Relaxed structures: InGa6AlN8

One point defect at a time was put into InGa6AlN8: N vacancy (site 7 of 8); Ga vacancy (site 1 of 6); Ga vacancy (site 2 of 6). The perfect cell has 48 atoms. Its lattice was held, and the atoms relaxed.

InGa6AlN8 (P3m1), relaxed in r2SCAN+D4:
{"group": "P3m1", "cell": {"a": 3.205, "c": 20.937}, "sites": [["Al", "1c", "2/3", "1/3", 0.6277], ["Ga", "1b", "1/3", "2/3", 0.5078], ["Ga", "1b", "1/3", "2/3", 0.748], ["Ga", "1b", "1/3", "2/3", 0.9936], ["Ga", "1c", "2/3", "1/3", 0.1162], ["Ga", "1c", "2/3", "1/3", 0.3848], ["Ga", "1c", "2/3", "1/3", 0.8707], ["In", "1b", "1/3", "2/3", 0.2513], ["N", "1b", "1/3", "2/3", 0.0864], ["N", "1b", "1/3", "2/3", 0.355], ["N", "1b", "1/3", "2/3", 0.6009], ["N", "1b", "1/3", "2/3", 0.8408], ["N", "1c", "2/3", "1/3", 0.2079], ["N", "1c", "2/3", "1/3", 0.4778], ["N", "1c", "2/3", "1/3", 0.7175], ["N", "1c", "2/3", "1/3", 0.9636]]}

A neutral N vacancy (site 7 of 8) in InGa6AlN8 (P3m1), 48-atom cell, spin-polarized, relaxed in r2SCAN:
{"group": "P31m", "cell": {"a": 5.566, "c": 21.017}, "sites": [["Al", "1a", 0, 0, 0.6276], ["Al", "2b", "1/3", "2/3", 0.6281], ["Ga", "1a", 0, 0, 0.1169], ["Ga", "1a", 0, 0, 0.3849], ["Ga", "1a", 0, 0, 0.8749], ["Ga", "2b", "1/3", "2/3", 0.1152], ["Ga", "2b", "1/3", "2/3", 0.385], ["Ga", "2b", "1/3", "2/3", 0.8703], ["Ga", "3c", 0, 0.6665, 0.5081], ["Ga", "3c", 0, 0.6687, 0.7482], ["Ga", "3c", 0, 0.67, 0.9923], ["In", "3c", 0, 0.6655, 0.2512], ["N", "1a", 0, 0, 0.2076], ["N", "1a", 0, 0, 0.4785], ["N", "1a", 0, 0, 0.7177], ["N", "2b", "1/3", "2/3", 0.2061], ["N", "2b", "1/3", "2/3", 0.4785], ["N", "2b", "1/3", "2/3", 0.7186], ["N", "2b", "1/3", "2/3", 0.9627], ["N", "3c", 0, 0.6664, 0.6018], ["N", "3c", 0, 0.6665, 0.3553], ["N", "3c", 0, 0.6693, 0.0844], ["N", "3c", 0, 0.6694, 0.8417]]}

A neutral N vacancy (site 7 of 8) in InGa6AlN8 (P3m1), 48-atom cell, spin-polarized, relaxed in PBEsol:
{"group": "P31m", "cell": {"a": 5.565, "c": 21.014}, "sites": [["Al", "1a", 0, 0, 0.3726], ["Al", "2b", "1/3", "2/3", 0.372], ["Ga", "1a", 0, 0, 0.1248], ["Ga", "1a", 0, 0, 0.6154], ["Ga", "1a", 0, 0, 0.8828], ["Ga", "2b", "1/3", "2/3", 0.1294], ["Ga", "2b", "1/3", "2/3", 0.6153], ["Ga", "2b", "1/3", "2/3", 0.8848], ["Ga", "3c", 0, 0.6665, 0.4921], ["Ga", "3c", 0, 0.6688, 0.2517], ["Ga", "3c", 0, 0.6719, 0.0077], ["In", "3c", 0, 0.6653, 0.7487], ["N", "1a", 0, 0, 0.2822], ["N", "1a", 0, 0, 0.5218], ["N", "1a", 0, 0, 0.7921], ["N", "2b", "1/3", "2/3", 0.037], ["N", "2b", "1/3", "2/3", 0.2812], ["N", "2b", "1/3", "2/3", 0.5218], ["N", "2b", "1/3", "2/3", 0.7937], ["N", "3c", 0, 0.6663, 0.3984], ["N", "3c", 0, 0.6665, 0.6451], ["N", "3c", 0, 0.6695, 0.1581], ["N", "3c", 0, 0.6696, 0.9153]]}

A neutral N vacancy (site 7 of 8) in InGa6AlN8 (P3m1), 48-atom cell, spin-polarized, relaxed in r2SCAN+D4:
{"group": "P31m", "cell": {"a": 5.551, "c": 20.937}, "sites": [["Al", "1a", 0, 0, 0.6276], ["Al", "2b", "1/3", "2/3", 0.6282], ["Ga", "1a", 0, 0, 0.1169], ["Ga", "1a", 0, 0, 0.3849], ["Ga", "1a", 0, 0, 0.8755], ["Ga", "2b", "1/3", "2/3", 0.1149], ["Ga", "2b", "1/3", "2/3", 0.385], ["Ga", "2b", "1/3", "2/3", 0.8703], ["Ga", "3c", 0, 0.6665, 0.5081], ["Ga", "3c", 0, 0.6689, 0.7483], ["Ga", "3c", 0, 0.6712, 0.992], ["In", "3c", 0, 0.6653, 0.2512], ["N", "1a", 0, 0, 0.2076], ["N", "1a", 0, 0, 0.4785], ["N", "1a", 0, 0, 0.7178], ["N", "2b", "1/3", "2/3", 0.206], ["N", "2b", "1/3", "2/3", 0.4785], ["N", "2b", "1/3", "2/3", 0.7188], ["N", "2b", "1/3", "2/3", 0.9627], ["N", "3c", 0, 0.6663, 0.6019], ["N", "3c", 0, 0.6665, 0.3552], ["N", "3c", 0, 0.6696, 0.0843], ["N", "3c", 0, 0.6697, 0.8419]]}

A neutral Ga vacancy (site 1 of 6) in InGa6AlN8 (P3m1), 48-atom cell, spin-polarized, relaxed in r2SCAN:
{"group": "P31m", "cell": {"a": 5.566, "c": 21.017}, "sites": [["Al", "1a", 0, 0, 0.6273], ["Al", "2b", "1/3", "2/3", 0.6275], ["Ga", "1a", 0, 0, 0.3857], ["Ga", "1a", 0, 0, 0.8703], ["Ga", "2b", "1/3", "2/3", 0.1215], ["Ga", "2b", "1/3", "2/3", 0.3856], ["Ga", "2b", "1/3", "2/3", 0.8691], ["Ga", "3c", 0, 0.6647, 0.992], ["Ga", "3c", 0, 0.6665, 0.5081], ["Ga", "3c", 0, 0.6673, 0.7472], ["In", "3c", 0, 0.6766, 0.2524], ["N", "1a", 0, 0, 0.205], ["N", "1a", 0, 0, 0.4787], ["N", "1a", 0, 0, 0.7171], ["N", "1a", 0, 0, 0.9645], ["N", "2b", "1/3", "2/3", 0.2111], ["N", "2b", "1/3", "2/3", 0.4786], ["N", "2b", "1/3", "2/3", 0.7174], ["N", "2b", "1/3", "2/3", 0.9614], ["N", "3c", 0, 0.6152, 0.0826], ["N", "3c", 0, 0.6661, 0.3564], ["N", "3c", 0, 0.6666, 0.6013], ["N", "3c", 0, 0.6678, 0.8401]]}

A neutral Ga vacancy (site 1 of 6) in InGa6AlN8 (P3m1), 48-atom cell, spin-polarized, relaxed in PBEsol:
{"group": "P31m", "cell": {"a": 5.565, "c": 21.014}, "sites": [["Al", "1a", 0, 0, 0.3726], ["Al", "2b", "1/3", "2/3", 0.3724], ["Ga", "1a", 0, 0, 0.1291], ["Ga", "1a", 0, 0, 0.6145], ["Ga", "2b", "1/3", "2/3", 0.1305], ["Ga", "2b", "1/3", "2/3", 0.6144], ["Ga", "2b", "1/3", "2/3", 0.8801], ["Ga", "3c", 0, 0.6644, 0.0072], ["Ga", "3c", 0, 0.6666, 0.4919], ["Ga", "3c", 0, 0.6673, 0.2524], ["In", "3c", 0, 0.6763, 0.7474], ["N", "1a", 0, 0, 0.0354], ["N", "1a", 0, 0, 0.2828], ["N", "1a", 0, 0, 0.5217], ["N", "1a", 0, 0, 0.7948], ["N", "2b", "1/3", "2/3", 0.0385], ["N", "2b", "1/3", "2/3", 0.2826], ["N", "2b", "1/3", "2/3", 0.5216], ["N", "2b", "1/3", "2/3", 0.7891], ["N", "3c", 0, 0.6157, 0.9172], ["N", "3c", 0, 0.6659, 0.6439], ["N", "3c", 0, 0.6666, 0.3991], ["N", "3c", 0, 0.6678, 0.1598]]}

A neutral Ga vacancy (site 1 of 6) in InGa6AlN8 (P3m1), 48-atom cell, spin-polarized, relaxed in r2SCAN+D4:
{"group": "P31m", "cell": {"a": 5.551, "c": 20.937}, "sites": [["Al", "1a", 0, 0, 0.6273], ["Al", "2b", "1/3", "2/3", 0.6275], ["Ga", "1a", 0, 0, 0.3857], ["Ga", "1a", 0, 0, 0.8703], ["Ga", "2b", "1/3", "2/3", 0.1215], ["Ga", "2b", "1/3", "2/3", 0.3854], ["Ga", "2b", "1/3", "2/3", 0.8692], ["Ga", "3c", 0, 0.6652, 0.9921], ["Ga", "3c", 0, 0.6665, 0.5081], ["Ga", "3c", 0, 0.6672, 0.7472], ["In", "3c", 0, 0.6775, 0.2523], ["N", "1a", 0, 0, 0.2039], ["N", "1a", 0, 0, 0.4787], ["N", "1a", 0, 0, 0.7172], ["N", "1a", 0, 0, 0.9644], ["N", "2b", "1/3", "2/3", 0.2113], ["N", "2b", "1/3", "2/3", 0.4786], ["N", "2b", "1/3", "2/3", 0.7175], ["N", "2b", "1/3", "2/3", 0.9616], ["N", "3c", 0, 0.6171, 0.0829], ["N", "3c", 0, 0.6664, 0.3563], ["N", "3c", 0, 0.6665, 0.6013], ["N", "3c", 0, 0.6677, 0.8402]]}

A neutral Ga vacancy (site 2 of 6) in InGa6AlN8 (P3m1), 48-atom cell, spin-polarized, relaxed in r2SCAN:
{"group": "P31m", "cell": {"a": 5.566, "c": 21.017}, "sites": [["Al", "1a", 0, 0, 0.6274], ["Al", "2b", "1/3", "2/3", 0.6284], ["Ga", "1a", 0, 0, 0.1155], ["Ga", "1a", 0, 0, 0.8705], ["Ga", "2b", "1/3", "2/3", 0.1154], ["Ga", "2b", "1/3", "2/3", 0.3873], ["Ga", "2b", "1/3", "2/3", 0.8705], ["Ga", "3c", 0, 0.6639, 0.5083], ["Ga", "3c", 0, 0.6668, 0.993], ["Ga", "3c", 0, 0.6672, 0.7481], ["In", "3c", 0, 0.6666, 0.251], ["N", "1a", 0, 0, 0.2074], ["N", "1a", 0, 0, 0.4881], ["N", "1a", 0, 0, 0.7174], ["N", "1a", 0, 0, 0.9632], ["N", "2b", "1/3", "2/3", 0.2065], ["N", "2b", "1/3", "2/3", 0.479], ["N", "2b", "1/3", "2/3", 0.718], ["N", "2b", "1/3", "2/3", 0.9632], ["N", "3c", 0, 0.622, 0.3509], ["N", "3c", 0, 0.6649, 0.6019], ["N", "3c", 0, 0.6668, 0.8408], ["N", "3c", 0, 0.667, 0.0857]]}

A neutral Ga vacancy (site 2 of 6) in InGa6AlN8 (P3m1), 48-atom cell, spin-polarized, relaxed in PBEsol:
{"group": "P31m", "cell": {"a": 5.565, "c": 21.014}, "sites": [["Al", "1a", 0, 0, 0.3736], ["Al", "2b", "1/3", "2/3", 0.372], ["Ga", "1a", 0, 0, 0.1298], ["Ga", "1a", 0, 0, 0.8842], ["Ga", "2b", "1/3", "2/3", 0.1299], ["Ga", "2b", "1/3", "2/3", 0.6131], ["Ga", "2b", "1/3", "2/3", 0.8845], ["Ga", "3c", 0, 0.6646, 0.4921], ["Ga", "3c", 0, 0.6668, 0.0072], ["Ga", "3c", 0, 0.6675, 0.2523], ["In", "3c", 0, 0.6662, 0.7476], ["N", "1a", 0, 0, 0.0368], ["N", "1a", 0, 0, 0.2828], ["N", "1a", 0, 0, 0.5108], ["N", "1a", 0, 0, 0.7922], ["N", "2b", "1/3", "2/3", 0.0368], ["N", "2b", "1/3", "2/3", 0.2818], ["N", "2b", "1/3", "2/3", 0.5211], ["N", "2b", "1/3", "2/3", 0.7935], ["N", "3c", 0, 0.6232, 0.6489], ["N", "3c", 0, 0.6642, 0.398], ["N", "3c", 0, 0.6668, 0.1593], ["N", "3c", 0, 0.6672, 0.9143]]}

A neutral Ga vacancy (site 2 of 6) in InGa6AlN8 (P3m1), 48-atom cell, spin-polarized, relaxed in r2SCAN+D4:
{"group": "P31m", "cell": {"a": 5.551, "c": 20.937}, "sites": [["Al", "1a", 0, 0, 0.6273], ["Al", "2b", "1/3", "2/3", 0.6282], ["Ga", "1a", 0, 0, 0.1154], ["Ga", "1a", 0, 0, 0.8704], ["Ga", "2b", "1/3", "2/3", 0.1155], ["Ga", "2b", "1/3", "2/3", 0.3873], ["Ga", "2b", "1/3", "2/3", 0.8704], ["Ga", "3c", 0, 0.664, 0.5081], ["Ga", "3c", 0, 0.6667, 0.9929], ["Ga", "3c", 0, 0.6671, 0.748], ["In", "3c", 0, 0.6671, 0.2513], ["N", "1a", 0, 0, 0.2073], ["N", "1a", 0, 0, 0.4876], ["N", "1a", 0, 0, 0.7175], ["N", "1a", 0, 0, 0.9632], ["N", "2b", "1/3", "2/3", 0.2066], ["N", "2b", "1/3", "2/3", 0.4791], ["N", "2b", "1/3", "2/3", 0.718], ["N", "2b", "1/3", "2/3", 0.9632], ["N", "3c", 0, 0.6248, 0.3513], ["N", "3c", 0, 0.6652, 0.6019], ["N", "3c", 0, 0.6668, 0.8408], ["N", "3c", 0, 0.6669, 0.0857]]}
